Relaxed structures: SiN2

In SiN2, one N atom in 16 was replaced by B, F or Cl. All runs used one cell of 24 atoms, in which the atoms and the lattice relaxed.

SiN2 (Pa-3), relaxed in vdW-DF3-opt2 (Quantum ESPRESSO):
{"group": "Pa-3", "cell": {"a": 4.466}, "sites": [["N", "8c", 0.0958, 0.5958, 0.9042], ["Si", "4a", 0, 0, 0]]}

B substituting for N in SiN2 (Pa-3), 1 in 16, spin-polarized, relaxed in HSE06 (VASP):
{"group": "R3", "cell": {"a": 6.302, "c": 15.475}, "sites": [["B", "3a", 0, 0, 0.2123], ["N", "3a", 0, 0, 0.3042], ["N", "3a", 0, 0, 0.7012], ["N", "3a", 0, 0, 0.7954], ["N", "9b", 0.041, 0.2698, 0.5674], ["N", "9b", 0.0421, 0.2719, 0.0667], ["N", "9b", 0.103, 0.7066, 0.0988], ["N", "9b", 0.1056, 0.7081, 0.5991], ["Si", "3a", 0, 0, 0.0001], ["Si", "3a", 0, 0, 0.4997], ["Si", "9b", 0.0025, 0.5018, 0.9996], ["Si", "9b", 0.0083, 0.5043, 0.4974]]}

B substituting for N in SiN2 (Pa-3), 1 in 16, spin-polarized, relaxed in PBEsol (GPAW):
{"group": "R3", "cell": {"a": 6.346, "c": 15.585}, "sites": [["B", "3a", 0, 0, 0.2118], ["N", "3a", 0, 0, 0.3036], ["N", "3a", 0, 0, 0.7017], ["N", "3a", 0, 0, 0.7954], ["N", "9b", 0.0418, 0.2698, 0.5676], ["N", "9b", 0.043, 0.2725, 0.0667], ["N", "9b", 0.1037, 0.7072, 0.0986], ["N", "9b", 0.1061, 0.709, 0.5992], ["Si", "3a", 0, 0, 0.0002], ["Si", "3a", 0, 0, 0.4996], ["Si", "9b", 0.0023, 0.5017, 0.9996], ["Si", "9b", 0.0066, 0.5036, 0.4976]]}

B substituting for N in SiN2 (Pa-3), 1 in 16, spin-polarized, relaxed in r2SCAN (VASP):
{"group": "R3", "cell": {"a": 6.332, "c": 15.555}, "sites": [["B", "3a", 0, 0, 0.212], ["N", "3a", 0, 0, 0.304], ["N", "3a", 0, 0, 0.7009], ["N", "3a", 0, 0, 0.796], ["N", "9b", 0.0399, 0.2691, 0.5673], ["N", "9b", 0.041, 0.2714, 0.0665], ["N", "9b", 0.1026, 0.7054, 0.0989], ["N", "9b", 0.1051, 0.7071, 0.5993], ["Si", "3a", 0, 0, 0.0001], ["Si", "3a", 0, 0, 0.4997], ["Si", "9b", 0.0027, 0.5019, 0.9997], ["Si", "9b", 0.0078, 0.5041, 0.4974]]}

F substituting for N in SiN2 (Pa-3), 1 in 16, relaxed in HSE06 (VASP):
{"group": "R3", "cell": {"a": 6.262, "c": 15.537}, "sites": [["F", "3a", 0, 0, 0.1791], ["N", "3a", 0, 0, 0.3178], ["N", "3a", 0, 0, 0.7001], ["N", "3a", 0, 0, 0.7941], ["N", "9b", 0.0383, 0.2722, 0.5673], ["N", "9b", 0.0392, 0.2701, 0.0691], ["N", "9b", 0.0987, 0.7099, 0.1032], ["N", "9b", 0.1049, 0.7055, 0.5981], ["Si", "3a", 0, 0, 0.0007], ["Si", "3a", 0, 0, 0.5004], ["Si", "9b", 0.0146, 0.5076, 0.0005], ["Si", "9b", 0.0156, 0.5062, 0.4977]]}

F substituting for N in SiN2 (Pa-3), 1 in 16, relaxed in PBEsol (GPAW):
{"group": "R3", "cell": {"a": 6.306, "c": 15.637}, "sites": [["F", "3a", 0, 0, 0.1792], ["N", "3a", 0, 0, 0.3177], ["N", "3a", 0, 0, 0.7002], ["N", "3a", 0, 0, 0.7937], ["N", "9b", 0.0388, 0.2722, 0.5675], ["N", "9b", 0.0398, 0.2705, 0.0691], ["N", "9b", 0.099, 0.7104, 0.103], ["N", "9b", 0.1052, 0.7061, 0.5981], ["Si", "3a", 0, 0, 0.0008], ["Si", "3a", 0, 0, 0.5003], ["Si", "9b", 0.0143, 0.5074, 0.0004], ["Si", "9b", 0.0154, 0.5061, 0.4978]]}

F substituting for N in SiN2 (Pa-3), 1 in 16, relaxed in r2SCAN (VASP):
{"group": "R3", "cell": {"a": 6.291, "c": 15.614}, "sites": [["F", "3a", 0, 0, 0.179], ["N", "3a", 0, 0, 0.3178], ["N", "3a", 0, 0, 0.6997], ["N", "3a", 0, 0, 0.7946], ["N", "9b", 0.037, 0.2716, 0.5672], ["N", "9b", 0.038, 0.2695, 0.0689], ["N", "9b", 0.0982, 0.7087, 0.1034], ["N", "9b", 0.1041, 0.704, 0.5983], ["Si", "3a", 0, 0, 0.0007], ["Si", "3a", 0, 0, 0.5006], ["Si", "9b", 0.0151, 0.5077, 0.0004], ["Si", "9b", 0.0157, 0.5064, 0.4976]]}

Cl substituting for N in SiN2 (Pa-3), 1 in 16, relaxed in HSE06 (VASP):
{"group": "R3", "cell": {"a": 6.365, "c": 15.762}, "sites": [["Cl", "3a", 0, 0, 0.1872], ["N", "3a", 0, 0, 0.3256], ["N", "3a", 0, 0, 0.6987], ["N", "3a", 0, 0, 0.7916], ["N", "9b", 0.0418, 0.274, 0.0676], ["N", "9b", 0.0427, 0.2738, 0.5668], ["N", "9b", 0.0977, 0.7088, 0.1021], ["N", "9b", 0.1062, 0.705, 0.5979], ["Si", "3a", 0, 0, 0.0005], ["Si", "3a", 0, 0, 0.4998], ["Si", "9b", 0.0157, 0.5081, 0.0013], ["Si", "9b", 0.0279, 0.5114, 0.4964]]}

Cl substituting for N in SiN2 (Pa-3), 1 in 16, relaxed in PBEsol (GPAW):
{"group": "R3", "cell": {"a": 6.411, "c": 15.857}, "sites": [["Cl", "3a", 0, 0, 0.1879], ["N", "3a", 0, 0, 0.3261], ["N", "3a", 0, 0, 0.6986], ["N", "3a", 0, 0, 0.791], ["N", "9b", 0.0426, 0.2743, 0.0678], ["N", "9b", 0.0433, 0.274, 0.5669], ["N", "9b", 0.0979, 0.7096, 0.102], ["N", "9b", 0.1065, 0.7056, 0.5979], ["Si", "3a", 0, 0, 0.0007], ["Si", "3a", 0, 0, 0.4995], ["Si", "9b", 0.0152, 0.5078, 0.0011], ["Si", "9b", 0.0279, 0.5112, 0.4964]]}

Cl substituting for N in SiN2 (Pa-3), 1 in 16, relaxed in r2SCAN (VASP):
{"group": "R3", "cell": {"a": 6.398, "c": 15.855}, "sites": [["Cl", "3a", 0, 0, 0.1869], ["N", "3a", 0, 0, 0.3255], ["N", "3a", 0, 0, 0.6985], ["N", "3a", 0, 0, 0.7922], ["N", "9b", 0.0405, 0.2735, 0.0674], ["N", "9b", 0.0415, 0.2732, 0.5667], ["N", "9b", 0.0973, 0.7074, 0.1022], ["N", "9b", 0.1055, 0.7037, 0.5981], ["Si", "3a", 0, 0, 0.0003], ["Si", "3a", 0, 0, 0.5001], ["Si", "9b", 0.0164, 0.5084, 0.0015], ["Si", "9b", 0.0278, 0.5116, 0.4964]]}

Cl substituting for N in SiN2 (Pa-3), 1 in 16, relaxed in vdW-DF3-opt2 (Quantum ESPRESSO):
{"group": "R3", "cell": {"a": 6.437, "c": 15.93}, "sites": [["Cl", "3a", 0, 0, 0.1876], ["N", "3a", 0, 0, 0.3261], ["N", "3a", 0, 0, 0.6981], ["N", "3a", 0, 0, 0.7919], ["N", "9b", 0.0406, 0.2734, 0.0675], ["N", "9b", 0.0416, 0.2733, 0.5666], ["N", "9b", 0.097, 0.7076, 0.1023], ["N", "9b", 0.1056, 0.7037, 0.5981], ["Si", "3a", 0, 0, 0.0006], ["Si", "3a", 0, 0, 0.4997], ["Si", "9b", 0.0159, 0.5082, 0.0012], ["Si", "9b", 0.0281, 0.5114, 0.4963]]}
